Relaxed structures: Ga3BAs4

In Ga3BAs4, one B atom in 4 was replaced by Si, Te or Hg. All runs used one cell of 32 atoms, in which the atoms and the lattice relaxed.

Ga3BAs4 (P1), relaxed in r2SCAN:
32
Lattice="-6.383 -5.7624 -0.022 -5.247 1.9229 -6.6322 7.5206 -1.9205 -6.5851" pbc="T T T"
B -4.1 -5.76 -13.204
Ga -1.236 -3.84 -11.657
As 1.192 0.002 -11.362
Ga -4.668 -3.838 -9.942
Ga 1.716 -1.918 -9.92
As -2.278 -3.841 -9.504
As 4.105 -1.92 -9.481
As -2.278 0.002 -9.505
Ga -1.74 -5.761 -8.188
Ga -8.124 -3.839 -8.212
Ga -1.741 -1.919 -8.189
As -5.739 -3.84 -7.665
As -5.739 0.002 -7.666
As 0.645 -5.761 -7.641
As 0.645 -1.919 -7.642
B -5.237 -5.761 -6.596
B 1.146 -3.841 -6.573
B -5.237 -1.919 -6.597
As -3.18 -5.762 -6.25
As -9.564 -3.841 -6.274
As -3.18 -1.92 -6.251
As 3.203 -3.842 -6.227
Ga -2.373 -3.841 -5.048
Ga 4.01 -1.921 -5.025
Ga -2.373 0.001 -5.049
As 0.056 -3.841 -4.752
As -6.328 -1.919 -4.776
As 0.056 0.001 -4.753
Ga -5.805 -3.84 -3.334
Ga 0.579 -1.919 -3.311
As -3.415 -3.842 -2.895
Ga -2.878 -1.92 -1.58

Ga3BAs4 (P1), relaxed in PBEsol:
32
Lattice="-6.3708 -5.7414 -0.0225 -5.2386 1.9171 -6.6171 7.5058 -1.9136 -6.5676" pbc="T T T"
B -4.098 -5.738 -13.178
Ga -1.233 -3.825 -11.632
As 1.191 0.003 -11.344
Ga -4.663 -3.823 -9.917
Ga 1.709 -1.91 -9.893
As -2.272 -3.826 -9.481
As 4.099 -1.913 -9.457
As -2.273 0.002 -9.482
Ga -1.734 -5.74 -8.16
Ga -8.106 -3.824 -8.185
Ga -1.735 -1.911 -8.161
As 0.648 -5.74 -7.611
As -5.724 -3.825 -7.636
As 0.648 -1.912 -7.612
As -5.725 0.003 -7.637
B -5.232 -5.739 -6.586
B 1.14 -3.826 -6.562
B -5.232 -1.911 -6.587
As -9.559 -3.826 -6.261
As -3.186 -5.742 -6.236
As 3.185 -3.829 -6.213
As -3.187 -1.913 -6.237
Ga -2.367 -3.827 -5.039
Ga 4.005 -1.914 -5.016
Ga -2.367 0.001 -5.041
As 0.058 -3.827 -4.75
As -6.314 -1.911 -4.775
As 0.058 0.002 -4.751
Ga -5.796 -3.825 -3.324
Ga 0.575 -1.912 -3.301
As -3.406 -3.828 -2.888
Ga -2.869 -1.913 -1.569

Ga3BAs4 (started in P1), relaxed in HSE06:
{"group": "Cm", "cell": {"a": 12.789, "b": 3.841, "c": 6.719, "beta": 99.51}, "sites": [["As", "2a", 0.0521, 0.5, 0.1549], ["As", "2a", 0.0595, 0, 0.7199], ["As", "2a", 0.3061, 0, 0.4361], ["As", "2a", 0.3339, 0.5, 0.9437], ["B", "2a", 0.499, 0.5, 0.9952], ["Ga", "2a", 0.2464, 0.5, 0.2367], ["Ga", "2a", 0.2537, 0, 0.7625], ["Ga", "2a", 0.4992, 0, 0.501]]}

Ga3BAs4 (started in P1), relaxed in HISS:
{"group": "Cm", "cell": {"a": 12.704, "b": 3.817, "c": 6.675, "beta": 99.53}, "sites": [["As", "2a", 0.0524, 0.5, 0.1557], ["As", "2a", 0.0595, 0, 0.7189], ["As", "2a", 0.3064, 0, 0.4362], ["As", "2a", 0.3333, 0.5, 0.9436], ["B", "2a", 0.499, 0.5, 0.9953], ["Ga", "2a", 0.2465, 0.5, 0.2373], ["Ga", "2a", 0.2537, 0, 0.7621], ["Ga", "2a", 0.4993, 0, 0.5009]]}

Si substituting for B in Ga3BAs4 (P1), 1 in 4, relaxed in r2SCAN:
32
Lattice="-6.4036 -5.9032 0.0053 -5.2361 1.9704 -6.6017 7.5732 -1.9674 -6.6085" pbc="T T T"
Ga -1.174 -3.883 -11.631
As 1.171 0.006 -11.186
Ga -4.642 -3.879 -9.891
Ga 1.801 -1.994 -9.873
As -2.252 -3.906 -9.489
As 4.211 -1.965 -9.455
As -2.275 -0.004 -9.45
Ga -1.729 -5.857 -8.186
Ga -8.068 -3.938 -8.2
Ga -1.701 -1.962 -8.166
As 0.663 -5.616 -7.697
As -5.751 -0.285 -7.685
As -5.695 -3.982 -7.604
As 0.693 -1.916 -7.605
B 1.169 -3.804 -6.587
B -5.233 -2.097 -6.583
B 1.178 -0.011 -6.572
As -3.154 -5.903 -6.219
As -9.411 -3.932 -6.191
As 3.242 -3.908 -6.233
As -3.164 -1.996 -6.228
Ga -2.364 -3.939 -5.034
Ga 3.994 -1.961 -5.01
Ga -2.351 -0.049 -5.025
As 0.077 -3.924 -4.764
As -6.303 -1.959 -4.75
As 0.083 -0.018 -4.729
Ga -5.834 -3.916 -3.346
Ga 0.578 -2.001 -3.327
As -3.443 -3.961 -2.884
Ga -2.904 -2.011 -1.585
Si -0.076 0.004 -0.105

Si substituting for B in Ga3BAs4 (P1), 1 in 4, relaxed in PBEsol:
32
Lattice="-6.3914 -5.8851 0.0051 -5.2265 1.9646 -6.5853 7.559 -1.9619 -6.5919" pbc="T T T"
Ga -1.169 -3.868 -11.606
As 1.17 0.008 -11.154
Ga -4.634 -3.862 -9.863
Ga 1.805 -1.989 -9.846
As -2.244 -3.894 -9.465
As 4.216 -1.96 -9.429
As -2.274 -0.005 -9.423
Ga -1.724 -5.839 -8.158
Ga -8.049 -3.927 -8.174
Ga -1.694 -1.957 -8.14
As 0.665 -5.583 -7.674
As -5.74 -0.301 -7.661
As -5.68 -3.975 -7.574
As 0.697 -1.906 -7.579
B 1.167 -3.783 -6.572
B -5.225 -2.101 -6.566
B 1.175 -0.011 -6.559
As -3.157 -5.886 -6.204
As -9.4 -3.918 -6.175
As 3.225 -3.893 -6.218
As -3.169 -1.992 -6.215
Ga -2.357 -3.927 -5.025
Ga 3.989 -1.954 -4.996
Ga -2.346 -0.051 -5.021
As 0.08 -3.911 -4.763
As -6.286 -1.951 -4.746
As 0.085 -0.019 -4.73
Ga -5.828 -3.906 -3.34
Ga 0.57 -1.995 -3.318
As -3.437 -3.952 -2.877
Ga -2.898 -2.008 -1.575
Si -0.086 0.006 -0.114

Si substituting for B in Ga3BAs4 (P1), 1 in 4, relaxed in HSE06:
32
Lattice="-6.4117 -5.9064 0.0017 -5.2447 1.9694 -6.617 7.5791 -1.9685 -6.6193" pbc="T T T"
Ga -1.182 -3.886 -11.659
As 1.17 0.002 -11.214
Ga -4.649 -3.885 -9.915
Ga 1.804 -1.999 -9.893
As -2.257 -3.909 -9.51
As 4.218 -1.965 -9.47
As -2.281 -0.005 -9.469
Ga -1.733 -5.859 -8.198
Ga -8.079 -3.943 -8.217
Ga -1.705 -1.965 -8.18
As 0.663 -5.61 -7.705
As -5.756 -0.297 -7.699
As -5.701 -3.99 -7.618
As 0.696 -1.916 -7.616
B 1.166 -3.8 -6.602
B -5.244 -2.103 -6.6
B 1.174 -0.008 -6.586
As -3.17 -5.905 -6.233
As -9.431 -3.936 -6.208
As 3.233 -3.908 -6.245
As -3.18 -1.998 -6.243
Ga -2.37 -3.942 -5.047
Ga 3.995 -1.962 -5.02
Ga -2.357 -0.051 -5.039
As 0.077 -3.927 -4.782
As -6.309 -1.961 -4.767
As 0.083 -0.018 -4.745
Ga -5.843 -3.921 -3.355
Ga 0.577 -2.006 -3.335
As -3.448 -3.963 -2.891
Ga -2.906 -2.013 -1.585
Si -0.079 0.003 -0.11

Te substituting for B in Ga3BAs4 (P1), 1 in 4, spin-polarized, relaxed in r2SCAN:
32
Lattice="-6.4005 -5.9929 0.0305 -5.2069 1.9996 -6.6313 7.5901 -1.9915 -6.6832" pbc="T T T"
Ga -1.145 -3.879 -11.685
As 1.19 -0.001 -11.116
Ga -4.626 -3.935 -9.928
Ga 1.845 -2.012 -9.889
As -2.242 -3.929 -9.541
As 4.282 -1.995 -9.475
As -2.275 -0.002 -9.483
Ga -7.997 -4.009 -8.25
Ga -1.709 -5.881 -8.22
Ga -1.686 -1.974 -8.202
As 0.674 -5.355 -7.86
As -5.743 -0.625 -7.814
As -5.637 -4.105 -7.611
As 0.717 -1.887 -7.62
B 1.186 -3.74 -6.628
B -5.216 -2.242 -6.609
B 1.202 -0.011 -6.59
As 3.266 -3.917 -6.269
As -3.114 -6 -6.214
As -9.24 -3.989 -6.178
As -3.148 -2.058 -6.244
Ga -2.344 -4.006 -5.042
Ga 4.028 -1.983 -4.997
Ga -2.36 -0.097 -5.017
As 0.098 -3.99 -4.817
As -6.271 -1.97 -4.776
As 0.084 -0.023 -4.735
Ga -5.85 -3.929 -3.376
Ga 0.557 -2.092 -3.359
As -3.465 -4.045 -2.893
Ga -2.906 -2.104 -1.569
Te -0.029 0.016 -0.57

Te substituting for B in Ga3BAs4 (P1), 1 in 4, spin-polarized, relaxed in PBEsol:
32
Lattice="-6.3775 -5.9759 0.0277 -5.1912 1.9941 -6.6103 7.5612 -1.9871 -6.6577" pbc="T T T"
Ga -1.146 -3.867 -11.651
As 1.217 -0.001 -11.127
Ga -4.616 -3.92 -9.903
Ga 1.838 -2.011 -9.859
As -2.233 -3.918 -9.506
As 4.275 -1.992 -9.435
As -2.262 -0.001 -9.449
Ga -1.709 -5.866 -8.183
Ga -7.968 -3.996 -8.22
Ga -1.679 -1.97 -8.169
As 0.666 -5.327 -7.82
As -5.729 -0.638 -7.78
As -5.613 -4.104 -7.579
As 0.717 -1.873 -7.587
B 1.18 -3.713 -6.599
B -5.201 -2.254 -6.583
B 1.194 -0.011 -6.57
As -3.115 -5.985 -6.189
As -9.22 -3.978 -6.159
As 3.242 -3.901 -6.243
As -3.15 -2.058 -6.224
Ga -2.334 -3.995 -5.026
Ga 4.028 -1.976 -4.981
Ga -2.362 -0.101 -5.007
As 0.101 -3.968 -4.802
As -6.247 -1.974 -4.765
As 0.08 -0.022 -4.733
Ga -5.841 -3.933 -3.356
Ga 0.552 -2.068 -3.339
As -3.455 -4.036 -2.881
Ga -2.901 -2.098 -1.557
Te -0.051 0.013 -0.59

Te substituting for B in Ga3BAs4 (P1), 1 in 4, spin-polarized, relaxed in HSE06:
32
Lattice="-6.4053 -5.9956 0.0282 -5.2126 1.9999 -6.6413 7.5936 -1.9927 -6.6897" pbc="T T T"
Ga -1.155 -3.882 -11.707
As 1.192 0 -11.138
Ga -4.629 -3.935 -9.941
Ga 1.845 -2.017 -9.905
As -2.241 -3.934 -9.553
As 4.286 -1.996 -9.486
As -2.279 -0.002 -9.495
Ga -8.007 -4.011 -8.261
Ga -1.705 -5.886 -8.226
Ga -1.688 -1.977 -8.211
As 0.683 -5.363 -7.855
As -5.739 -0.62 -7.811
As -5.643 -4.109 -7.617
As 0.718 -1.887 -7.626
B 1.187 -3.736 -6.636
B -5.222 -2.25 -6.617
B 1.199 -0.011 -6.601
As 3.259 -3.916 -6.279
As -3.161 -2.062 -6.253
As -3.127 -6.002 -6.225
As -9.27 -3.992 -6.195
Ga -2.346 -4.01 -5.05
Ga 4.029 -1.982 -5.005
Ga -2.368 -0.099 -5.029
As 0.101 -3.989 -4.829
As -6.278 -1.976 -4.79
As 0.083 -0.022 -4.75
Ga -5.855 -3.934 -3.38
Ga 0.555 -2.09 -3.361
As -3.466 -4.045 -2.896
Ga -2.901 -2.103 -1.569
Te -0.04 0.016 -0.576

Te substituting for B in Ga3BAs4 (P1), 1 in 4, spin-polarized, relaxed in HISS:
32
Lattice="-6.3651 -5.9595 0.0292 -5.1785 1.9877 -6.5932 7.5467 -1.9801 -6.6434" pbc="T T T"
Ga -1.145 -3.863 -11.624
As 1.17 0 -11.033
Ga -4.594 -3.909 -9.868
Ga 1.836 -2.009 -9.834
As -2.224 -3.911 -9.486
As 4.257 -1.983 -9.423
As -2.265 -0.002 -9.43
Ga -1.691 -5.852 -8.173
Ga -7.959 -3.987 -8.205
Ga -1.676 -1.964 -8.157
As 0.68 -5.338 -7.801
As -5.7 -0.609 -7.754
As -5.611 -4.081 -7.568
As 0.712 -1.878 -7.578
B 1.183 -3.718 -6.591
B -5.186 -2.233 -6.57
B 1.193 -0.01 -6.558
As -3.099 -5.964 -6.183
As -9.216 -3.967 -6.154
As 3.248 -3.896 -6.237
As -3.131 -2.048 -6.207
Ga -2.329 -3.986 -5.014
Ga 3.998 -1.97 -4.974
Ga -2.351 -0.093 -4.994
As 0.1 -3.967 -4.789
As -6.239 -1.964 -4.75
As 0.082 -0.021 -4.71
Ga -5.814 -3.908 -3.354
Ga 0.552 -2.079 -3.336
As -3.442 -4.019 -2.876
Ga -2.878 -2.089 -1.561
Te -0.047 0.018 -0.558

Hg substituting for B in Ga3BAs4 (P1), 1 in 4, relaxed in r2SCAN:
32
Lattice="-6.4671 -5.8601 -0.0196 -5.3134 1.9556 -6.6861 7.6155 -1.9454 -6.636" pbc="T T T"
Ga -1.163 -3.844 -11.731
As 1.025 0.002 -11.125
Ga -4.759 -3.853 -10
Ga 1.798 -1.946 -9.912
As -2.36 -3.847 -9.622
As 4.224 -1.938 -9.519
As -2.378 -0.005 -9.509
Ga -1.803 -5.765 -8.289
Ga -8.14 -3.905 -8.295
Ga -1.744 -1.955 -8.244
As 0.578 -5.474 -7.873
As -5.898 -0.373 -7.874
As -5.756 -3.948 -7.69
As 0.67 -1.905 -7.656
B 1.145 -3.795 -6.665
B -5.3 -2.047 -6.687
B 1.175 -0.008 -6.605
As -3.208 -5.866 -6.285
As 3.231 -3.893 -6.274
As -3.218 -1.951 -6.299
As -9.369 -3.897 -6.245
Ga -2.423 -3.899 -5.091
Ga -2.332 -0.035 -5.064
Ga 3.98 -1.96 -4.993
As 0.035 -3.92 -4.843
As -6.336 -1.883 -4.824
As 0.093 -0.043 -4.741
Ga -5.917 -3.856 -3.431
Ga 0.565 -2.043 -3.359
As -3.532 -3.958 -2.943
Ga -2.964 -2.031 -1.627
Hg -0.091 0.008 -0.136

Hg substituting for B in Ga3BAs4 (P1), 1 in 4, relaxed in PBEsol:
32
Lattice="-6.4521 -5.8387 -0.0217 -5.304 1.9491 -6.6736 7.5946 -1.9372 -6.6173" pbc="T T T"
Ga -1.158 -3.826 -11.709
As 1.02 0.001 -11.104
Ga -4.758 -3.831 -9.976
Ga 1.796 -1.939 -9.881
As -2.359 -3.829 -9.606
As 4.221 -1.93 -9.494
As -2.376 -0.005 -9.482
Ga -1.802 -5.738 -8.264
Ga -8.116 -3.887 -8.276
Ga -1.734 -1.951 -8.22
As -5.888 -0.376 -7.851
As 0.577 -5.448 -7.848
As -5.739 -3.936 -7.663
As 0.673 -1.894 -7.628
B -5.291 -2.045 -6.677
B 1.139 -3.775 -6.65
B 1.167 -0.006 -6.593
As -3.214 -5.845 -6.272
As 3.21 -3.878 -6.257
As -3.225 -1.943 -6.29
As -9.366 -3.882 -6.239
Ga -2.418 -3.882 -5.085
Ga -2.326 -0.037 -5.06
Ga 3.966 -1.953 -4.979
As 0.033 -3.905 -4.843
As -6.316 -1.872 -4.824
As 0.095 -0.046 -4.741
Ga -5.913 -3.842 -3.429
Ga 0.559 -2.037 -3.349
As -3.528 -3.946 -2.94
Ga -2.96 -2.026 -1.619
Hg -0.1 0.008 -0.134
